Trigonal Ga5Al3P8 from first principles

This crystal was modelled from Ga5Al3As8 (P3m1; itself made from GaAs by substitution) by replacing As by P.

We optimised the atoms and lattice with plane-wave r2SCAN in our DFT code, keeping the symmetry. We then ran the hybrid HSE06 (VASP) on the result.

Computing times, on virtual CPUs of a shared AMD EPYC server
Method | k-points | One run
r2SCAN (our DFT code) | 7×7×1 | 70 s on 1 CPU
LAK (VASP) | 7×7×1 | not given
HSE06 (VASP) | 4×4×1 | not given
DSH (VASP) | 4×4×1 | not given
One run is the wall time to compute the 16-atom cell from scratch, at fixed geometry with those k-points, plus any analysis of its bands, orbitals and charges, which differs between methods. One run of DSH (VASP) leaves out the run for its permittivity.

The formation energy's elemental references include orthorhombic P. For the thermal conductivity, force constants were fitted to randomly displaced supercells, with k-meshes of their own, for the phonons' Boltzmann equation with three-phonon, four-phonon and isotope scattering. The crystal is perfect, ordered and at its 0 K volume, and conduction and scattering by electrons are left out. With r2SCAN or PBEsol, half of about 90 measured crystals came within a fifth and nine in ten within a factor of 2, not counting the softest and most anharmonic, for which no value is given. A random alloy can conduct several times less than an ordered one, and tens of times less if its masses differ widely. A learned potential lacks long-range dipole forces, and is typically 10 to 25% from DFT.

Method | Band gap (eV) | Formation energy (eV/atom) | Volume per atom (Å³) | Mean lattice thermal conductivity at 300 K (W/(m K))
r2SCAN | 1.80 | −0.600 | 20.38 | 53.7
HSE06 | 2.26 | n/a | n/a | n/a

In r2SCAN the gap is indirect; the valence edge is mainly P p; the conduction edge is mainly Ga s, P s and Al p. The tight-binding model GFN1-xTB disagrees on the volume per atom, giving 22.09 Å³.

At 0 K, r2SCAN finds no imaginary vibration at the zone centre.

The crystal is trigonal (P3m1). Its primitive cell in extended XYZ format, in Å:
16
Lattice="3.8519 0 0 -1.926 3.3359 0 0 0 25.3776" pbc="T T T"
Al 0 2.224 6.337
Al 0 2.224 19.035
Al 1.926 1.112 15.854
Ga 1.926 1.112 3.17
Ga 0 2.224 12.685
Ga 1.926 1.112 9.519
Ga 0 2.224 0.002
Ga 1.926 1.112 22.216
P 0 2.224 2.373
P 1.926 1.112 5.542
P 0 2.224 8.716
P 1.926 1.112 11.889
P 0 2.224 15.057
P 1.926 1.112 18.233
P 0 2.224 21.413
P 1.926 1.112 24.585